Relaxed structures: AuSb

In AuSb, a fraction x of the Sb atoms was replaced by In. Every composition used one cell of 8 atoms with 4 of these sites, and the atoms and the lattice relaxed.

AuSb (P21/m), relaxed in PBEsol (VASP):
{"group": "P2_1/m", "cell": {"a": 4.235, "b": 3.829, "c": 5.609, "beta": 106.07}, "sites": [["Au", "2e", 0.1711, 0.25, 0.1971], ["Sb", "2e", 0.3078, 0.25, 0.7168]]}

Au2InSb (Pm), relaxed in PBEsol (VASP):
{"group": "Pm", "cell": {"a": 4.064, "b": 3.913, "c": 5.572, "beta": 105.46}, "sites": [["Au", "1a", 0.1479, 0, 0.1892], ["Au", "1b", 0.851, 0.5, 0.8092], ["In", "1a", 0.3239, 0, 0.7114], ["Sb", "1b", 0.6771, 0.5, 0.2902]]}

AuIn (P21/m), relaxed in PBEsol (VASP):
{"group": "P2_1/m", "cell": {"a": 3.599, "b": 4.3, "c": 5.569, "beta": 108.17}, "sites": [["Au", "2e", 0.0924, 0.25, 0.1777], ["In", "2e", 0.3525, 0.25, 0.7047]]}
